Relaxed structures: ZrTaC2

One point defect at a time was put into ZrTaC2: Zr vacancy; Ta-on-Zr antisite; O interstitial. The perfect cell has 32 atoms. Its lattice was held, and the atoms relaxed.

A neutral Zr vacancy in ZrTaC2 (P4/mmm), 32-atom cell, relaxed in PBEsol (VASP):
{"group": "I4/mmm", "cell": {"a": 9.101, "c": 9.077}, "sites": [["C", "4d", 0, 0.5, 0.25], ["C", "4e", 0, 0, 0.2497], ["C", "8f", 0.25, 0.25, 0.25], ["C", "8i", 0, 0.2542, 0], ["C", "8j", 0, 0.2489, 0.5], ["Ta", "16n", 0, 0.2462, 0.2468], ["Zr", "2b", 0, 0, 0.5], ["Zr", "4c", 0, 0.5, 0], ["Zr", "8h", 0.247, 0.247, 0]]}

A neutral Ta-on-Zr antisite in ZrTaC2 (P4/mmm), 32-atom cell, relaxed in PBEsol (VASP):
{"group": "I4/mmm", "cell": {"a": 9.101, "c": 9.077}, "sites": [["C", "4d", 0, 0.5, 0.25], ["C", "4e", 0, 0, 0.2457], ["C", "8f", 0.25, 0.25, 0.25], ["C", "8i", 0, 0.2449, 0], ["C", "8j", 0, 0.2503, 0.5], ["Ta", "2a", 0, 0, 0], ["Ta", "16n", 0, 0.2494, 0.2502], ["Zr", "2b", 0, 0, 0.5], ["Zr", "4c", 0, 0.5, 0], ["Zr", "8h", 0.2494, 0.2494, 0]]}

A neutral O interstitial in ZrTaC2 (P4/mmm), 32-atom cell, relaxed in PBEsol (VASP):
33
Lattice="6.4355 0 4.5385 0 6.4355 4.5385 0 -6.4355 4.5385" pbc="T T T"
Zr 1.591 -1.605 2.281
C 3.213 0.006 2.29
C 1.586 -1.603 4.549
C 4.803 -1.617 4.548
C 1.614 1.608 4.542
C 4.701 1.608 4.549
C 1.586 4.819 4.549
Ta 3.167 -0.001 4.551
Ta 3.167 3.217 4.551
O 0.665 -4.827 4.85
Zr 1.623 -4.827 6.794
C 3.213 -3.225 6.829
Zr 1.591 -1.615 6.819
Zr 4.798 -1.612 6.818
C 3.209 -0.001 6.805
C 6.414 -0.023 6.829
Zr 1.628 1.608 6.807
Zr 4.814 1.608 6.784
C 3.209 3.218 6.805
C 6.414 3.239 6.829
Zr 4.798 4.828 6.818
Zr 4.827 -4.827 6.871
C 6.43 -3.224 6.87
Ta 6.331 -2.977 9.078
C 4.803 -1.602 9.086
Ta 3.318 -0.014 9.079
Ta 6.403 0.057 9.082
C 1.991 1.608 9.051
C 4.838 1.608 9.09
Ta 3.318 3.23 9.079
Ta 6.403 3.159 9.082
Ta 6.331 6.193 9.078
C 6.43 0.004 11.409
